Computed properties of ScCoZn (Imma)

The starting structure is a calculated one from the Alexandria database (agm005691564).

PBEsol: plane-wave DFT (our DFT code), gave the structure
HSE06: hybrid DFT (our DFT code), relaxed for itself
PET-OMat-S: machine-learned potential, relaxed for itself
MGGAC: meta-GGA DFT (VASP), at the PBEsol geometry

Computing times, on virtual CPUs of a shared AMD EPYC server
Method | k-points | One run
PBEsol (our DFT code) | 9×9×9 | 52 s on 1 CPU
MGGAC (VASP) | 9×9×9 | not given
r2SCAN (our DFT code) | 9×9×9 | 57 s on 1 CPU
HSE06 (our DFT code) | 7×7×7 | 46 s on 4 CPUs
PET-OMat-S | n/a | under 1 s on 1 CPU
PBEsol+DMFT (w2dynamics) | 8×8×8 | not given
One run is the wall time to compute the 6-atom cell from scratch, at fixed geometry with those k-points, plus any analysis of its bands, orbitals and charges, which differs between methods. DMFT's k-points and times are for primitive cells, which can have fewer atoms, and one run covers its bands and all the iterations of its loop.

The properties listed below are for a state with no moment on Co. HSE06 tends to make a metal's bands too wide and its moments too large, so a GGA is often nearer to measurement. MGGAC is a meta-GGA whose exchange comes from a model hole and depends on the kinetic energy density alone. The density of states is a broadened average over interpolated bands, and can be 20% or more from the value at the Fermi level itself.

The crystal is orthorhombic (Imma). Its primitive cell in POSCAR format:
ScCoZn
1.0
-2.4925 2.5566 3.3602
2.4925 -2.5566 3.3602
2.4925 2.5566 -3.3602
Sc Co Zn
2 2 2
Direct
0.8878 0.6378 0.25
0.1122 0.3622 0.75
0 0 0
0.5 0 0.5
0.5 0.5 0.5
0.5 0 0

At 0 K, PBEsol finds no imaginary vibration at the zone centre, though HSE06 finds it unstable, with imaginary vibration at the zone centre (down to 55i cm⁻¹).

Property | PBEsol | HSE06 | PET-OMat-S | MGGAC
Formation energy (eV/atom) | −0.343 | −0.056 | −0.307 | n/a
Volume per atom (Å³) | 14.27 | 14.77 | 15.04 | n/a
Bulk modulus (GPa) | 132 | 119 | 113 | n/a
Density of states at E_F (states/eV per atom) | 0.70 | 0.37 | n/a | 0.59
Shear modulus (GPa) | 62 | 49 | 43 | n/a
Debye temperature from elasticity (K) | 422 | 379 | 354 | n/a
Highest phonon at Γ (cm⁻¹) | 326 | 316 | 309 | n/a

It has no band gap in PBEsol, and the states at the Fermi level are mainly Co d and Sc d. It has none in HSE06 either. Dynamical mean-field theory (PBEsol+DMFT in w2dynamics; U = 7.3 eV and J = 0.88 eV on Co d) describes the paramagnet at 600 K. Such results depend on U and J. The paramagnet is a Fermi liquid. It has a mass enhancement of 1.3 and no large unscreened d moment.